Monoclinic Cd4Sn3GeAs8 from first principles

Cd4Sn3GeAs8 was modelled from CdSnAs2 (I-42d) by replacing 25% of the Sn by Ge in an ordered pattern.

How was it computed?
The geometry is from r2SCAN (VASP, 500 eV cutoff) under symmetry constraints. Single-point runs followed with the hybrid HSE06 (VASP). Values from PBEsol (GPAW) follow a separate relaxation.

Computing times, on virtual CPUs of a shared Intel Xeon server
Method | k-points | One run
r2SCAN (VASP) | 4×4×3 | not given
r2SCAN (GPAW) | 4×4×3 | 16 min on 8 CPUs
PBEsol (GPAW) | 4×4×3 | 2.7 min on 6 CPUs
MS2 (VASP) | 4×4×3 | not given
MS-PBEl (VASP) | 4×4×3 | not given
Hartree-Fock (VASP) | 2×2×2 | not given
HSE06 (VASP) | 2×2×2 | not given
One run is the wall time to compute the 16-atom cell from scratch, at fixed geometry with those k-points, plus any analysis of its bands, orbitals and charges, which differs between methods.

Where are the atoms?
The crystal is monoclinic (C2). Its primitive cell in extended XYZ format, in Å:
16
Lattice="-3.0552 3.055 -5.9207 3.0552 -3.055 -5.9207 -6.1158 -6.1155 0" pbc="T T T"
As -4.503 -4.685 -7.495
As -1.527 -1.563 -1.449
As -4.7 -1.608 -4.384
As 1.51 -1.534 -4.433
As -4.67 -4.488 -1.575
As -1.53 -1.494 -7.369
As -7.529 -4.511 -4.384
As -1.513 -4.579 -4.433
Cd -6.114 -3.059 -8.864
Cd -3.057 -0.001 -2.972
Cd -9.134 -3.044 -5.921
Cd -3.095 -3.074 -5.921
Ge -6.114 -3.059 -2.974
Sn -3.057 -0.001 -8.87
Sn -6.074 -6.092 -5.922
Sn -0.045 -6.136 -5.922

What is known of its stability?
At 0 K, the machine-learned potential PET-MAD-S 1.6 finds no imaginary vibration at the zone centre. Its r2SCAN energy of mixing from CdSnAs2 and CdGeAs2 in the I-42d structure is +5 meV/atom.

What does the calculation predict?
Band gap (eV): r2SCAN gives 0.00, HSE06 gives 0.26, PBEsol gives 0.00
Formation energy (eV/atom): r2SCAN gives −0.184, PBEsol gives −0.075
Volume per atom (Å³): r2SCAN gives 27.66, PBEsol gives 27.14

It has no band gap in r2SCAN.